Monoclinic LaLu5ScAlO12 from first principles

This crystal was built from La3AlO6 (Cmc21) by replacing 83.3% of the La by Y in an ordered pattern, then replacing Y by Lu, then replacing 50% of the Al by Sc in an ordered pattern.

VASP relaxed the cell in r2SCAN, with PBE PAW potentials (O, Al, Sc_sv, La, Lu), a 520 eV cutoff, Gaussian smearing of 0.02 eV. That geometry also served for the hybrid HSE06 (VASP). A copy was also relaxed with PBEsol (VASP).

Computing times, on virtual CPUs of a shared server
Method | k-points | One run
r2SCAN (VASP) | 3×3×4 | not given
r2SCAN (GPAW) | 3×3×4 | 46 min on 8 CPUs
PBEsol (VASP) | 3×3×4 | not given
mBJ (VASP) | 3×3×4 | not given
HSE06 (VASP) | 2×2×2 | not given
One run is the wall time to compute the 20-atom cell from scratch, at fixed geometry with those k-points, plus any analysis of its bands, orbitals and charges, which differs between methods.

data_LaLu5ScAlO12
_symmetry_space_group_name_H-M 'Cm'
_symmetry_Int_Tables_number 8
_cell_length_a 11.156
_cell_length_b 8.748
_cell_length_c 5.431
_cell_angle_alpha 90
_cell_angle_beta 90.15
_cell_angle_gamma 90
loop_
_atom_site_label
_atom_site_fract_x
_atom_site_fract_y
_atom_site_fract_z
O1 0.4794 0.1651 0.8116
O2 0.0067 0.3324 0.2908
O3 0.2599 0.1555 0.3301
O4 0.2385 0.3328 0.8368
O5 0.9708 0 0.8294
O6 0.7976 0 0.3753
O7 0.2143 0 0.8173
O8 0.0488 0 0.3335
Sc1 0.8182 0 0.0133
Al1 0.1914 0 0.4902
Lu1 0.3928 0.3017 0.5359
Lu2 0.1044 0.1879 0.028
La1 0.604 0 0.5733
Lu3 0.3917 0 0.0733

Property | Method and value
Band gap (eV) | r2SCAN gives 4.43, HSE06 gives 5.49, PBEsol gives 3.80
Formation energy (eV/atom) | r2SCAN gives −3.735, PBEsol gives −3.492
Volume per atom (Å³) | r2SCAN gives 13.25, PBEsol gives 13.03
Harmonic-mean electron mass (m_e) | r2SCAN gives 0.472, PBEsol gives 0.434

In r2SCAN the gap is indirect; the valence edge is mainly O p.

At 0 K, the machine-learned potential MACE-MPA-0+D3(BJ) finds no imaginary vibration in a supercell of 40 atoms.